Relaxed structures: PtNiSi

Films of PtNiSi were cut with (001) or (100) faces. Each has the bulk's composition, and bare surfaces. Indices refer to the conventional cell of the ordered crystal (P4/nmm). The in-plane lattice was held at the bulk's, and all atoms relaxed.

PtNiSi (P4/nmm), relaxed in r2SCAN+rVV10:
{"group": "P4/nmm", "origin": 2, "cell": {"a": 3.543, "c": 5.991}, "sites": [["Ni", "2a", 0.25, 0.75, 0], ["Pt", "2c", 0.25, 0.25, 0.6371], ["Si", "2c", 0.25, 0.25, 0.2439]]}

The (001) surface of PtNiSi (P4/nmm), 12.0 Å film, relaxed in r2SCAN:
12
Lattice="3.5535 0 0 0 3.5535 0 0 0 23.3526" pbc="T T F"
Pt 0 1.777 6.682
Si 1.777 0 7.068
Ni 0 0 8.672
Ni 1.777 1.777 8.672
Si 0 1.777 10.13
Pt 1.777 0 10.855
Pt 0 1.777 12.498
Si 1.777 0 13.222
Ni 0 0 14.68
Ni 1.777 1.777 14.68
Si 0 1.777 16.285
Pt 1.777 0 16.67

The (001) surface of PtNiSi (P4/nmm), 12.0 Å film, relaxed in PBEsol:
12
Lattice="3.5392 0 0 0 3.5392 0 0 0 23.3526" pbc="T T F"
Pt 0 1.77 6.683
Si 1.77 0 7.063
Ni 0 0 8.674
Ni 1.77 1.77 8.674
Si 0 1.77 10.134
Pt 1.77 0 10.853
Pt 0 1.77 12.499
Si 1.77 0 13.219
Ni 0 0 14.678
Ni 1.77 1.77 14.678
Si 0 1.77 16.289
Pt 1.77 0 16.67

The (001) surface of PtNiSi (P4/nmm), 12.0 Å film, relaxed in r2SCAN+rVV10:
12
Lattice="3.5433 0 0 0 3.5433 0 0 0 23.3526" pbc="T T F"
Pt 0 1.772 6.69
Si 1.772 0 7.074
Ni 0 0 8.678
Ni 1.772 1.772 8.678
Si 0 1.772 10.134
Pt 1.772 0 10.856
Pt 0 1.772 12.497
Si 1.772 0 13.219
Ni 0 0 14.674
Ni 1.772 1.772 14.674
Si 0 1.772 16.279
Pt 1.772 0 16.663

The (100) surface of PtNiSi (P4/nmm), 12.4 Å film, relaxed in r2SCAN:
21
Lattice="3.5535 0 0 0 6.0026 0 0 0 23.6205" pbc="T T F"
Ni 1.777 0.043 6.493
Si 0 1.487 6.494
Pt 0 3.858 6.713
Pt 1.777 2.138 8.244
Si 1.777 4.534 8.203
Ni 0 0.024 8.279
Si 0 1.454 10.039
Ni 1.777 5.969 10.027
Pt 0 3.817 10.051
Pt 1.777 2.152 11.81
Si 1.777 4.52 11.81
Ni 0 5.991 11.81
Si 0 1.454 13.581
Pt 0 3.817 13.569
Ni 1.777 5.969 13.594
Ni 0 0.024 15.341
Pt 1.777 2.138 15.376
Si 1.777 4.534 15.417
Pt 0 3.858 16.907
Ni 1.777 0.043 17.128
Si 0 1.487 17.127

The (100) surface of PtNiSi (P4/nmm), 12.4 Å film, relaxed in PBEsol:
21
Lattice="3.5392 0 0 0 6.0011 0 0 0 23.6205" pbc="T T F"
Ni 1.77 0.028 6.512
Si 0 1.484 6.503
Pt 0 3.853 6.739
Si 1.77 4.532 8.23
Ni 0 0.027 8.292
Pt 1.77 2.134 8.253
Si 0 1.46 10.045
Ni 1.77 5.974 10.037
Pt 0 3.82 10.054
Pt 1.77 2.157 11.81
Si 1.77 4.522 11.81
Ni 0 5.994 11.81
Si 0 1.46 13.575
Pt 0 3.82 13.566
Ni 1.77 5.974 13.584
Ni 0 0.027 15.329
Pt 1.77 2.134 15.367
Si 1.77 4.532 15.39
Pt 0 3.853 16.882
Ni 1.77 0.028 17.109
Si 0 1.484 17.118

The (100) surface of PtNiSi (P4/nmm), 12.4 Å film, relaxed in r2SCAN+rVV10:
21
Lattice="3.5433 0 0 0 5.9905 0 0 0 23.6205" pbc="T T F"
Ni 1.772 0.037 6.502
Si 0 1.481 6.494
Pt 0 3.847 6.729
Si 1.772 4.526 8.217
Ni 0 0.026 8.287
Pt 1.772 2.132 8.258
Si 0 1.453 10.042
Ni 1.772 5.959 10.033
Pt 0 3.812 10.056
Pt 1.772 2.149 11.81
Si 1.772 4.514 11.81
Ni 0 5.983 11.81
Si 0 1.453 13.578
Pt 0 3.812 13.564
Ni 1.772 5.959 13.588
Ni 0 0.026 15.334
Pt 1.772 2.132 15.362
Si 1.772 4.526 15.404
Pt 0 3.847 16.892
Ni 1.772 0.037 17.118
Si 0 1.481 17.126
